WTiO4 (I41md)

The starting structure is that of TiO2 (P4_2/mnm), with 1/2 of the Ti replaced by W in one ordered arrangement.

How was it computed?
r2SCAN: meta-GGA DFT (our DFT code), gave the structure
HSE06: hybrid DFT (our DFT code), at the r2SCAN geometry
PBEsol: plane-wave DFT (our DFT code), relaxed for itself

Computing times, on virtual CPUs of a shared AMD EPYC server
Method | k-points | One run
r2SCAN (our DFT code) | 8×8×8 | 88 s on 1 CPU
r2SCAN (VASP) | 8×8×8 | not given
PBEsol (our DFT code) | 8×8×8 | 42 s on 1 CPU
OFR2 (VASP) | 8×8×8 | not given
r2SCAN (our DFT code, second run) | 8×8×8 | 50 s on 4 CPUs
HSE06 (our DFT code) | 8×8×8 | 94 s on 8 CPUs
HSE12 (our DFT code) | 8×8×8 | 2.1 min on 8 CPUs
PBEsol+DMFT (w2dynamics) | 8×8×8 | not given
One run is the wall time to compute the 12-atom cell from scratch, at fixed geometry with those k-points, plus any analysis of its bands, orbitals and charges, which differs between methods. DMFT's k-points and times are for primitive cells, which can have fewer atoms, and one run covers its bands and all the iterations of its loop.

HSE06 tends to make a metal's bands too wide and its moments too large, so a GGA is often nearer to measurement. The density of states is a broadened average over interpolated bands, and can be 20% or more from the value at the Fermi level itself.

Where are the atoms?
The crystal is tetragonal (I41md). Its primitive cell in fractional coordinates:
a, b, c = 5.559, 5.559, 5.559 Å; α, β, γ = 105.74°, 105.74°, 117.22°
O 0.248 0.4525 0.2045
O 0.7934 0.498 0.2955
O 0.2025 0.498 0.7045
O 0.248 0.0434 0.7955
O 0.7591 0.9672 0.2081
O 0.301 0.0091 0.2919
O 0.7172 0.0091 0.7081
O 0.7591 0.551 0.7919
Ti 0.4897 0.4897 0
Ti 0.2397 0.7397 0.5
W 0.9962 0.9962 0
W 0.7462 0.2462 0.5

What is known of its stability?
At 0 K, PBEsol finds no imaginary vibration at the zone centre.

What does the calculation predict?
Property | Method and value
Formation energy (eV/atom) | r2SCAN gives −2.617, PBEsol gives −2.497
Volume per atom (Å³) | r2SCAN gives 10.87, PBEsol gives 10.78
Bulk modulus (GPa) | PBEsol gives 252
Density of states within 0.4 eV of E_F (states/eV per atom) | r2SCAN gives 0.51, HSE06 gives 0.39, PBEsol gives 0.51
Shear modulus (GPa) | PBEsol gives 103
Debye temperature from elasticity (K) | PBEsol gives 556

It has no band gap in r2SCAN, and the states at the Fermi level are mainly W d and Ti d. It has none in HSE06 or HSE12 either. The hybrid HSE12 in our DFT code disagrees on the density of states within 0.4 eV of E_F, giving 0.25 states/eV per atom. Dynamical mean-field theory (PBEsol+DMFT in w2dynamics; U = 4.6 eV and J = 0.57 eV on Ti d; a static U of 8 eV on O p) describes the paramagnet at 600 K. Such results depend on U and J, and some true Mott insulators stay metals. The paramagnet is a Fermi liquid. It has a mass enhancement of 1.1 and no large unscreened d moment.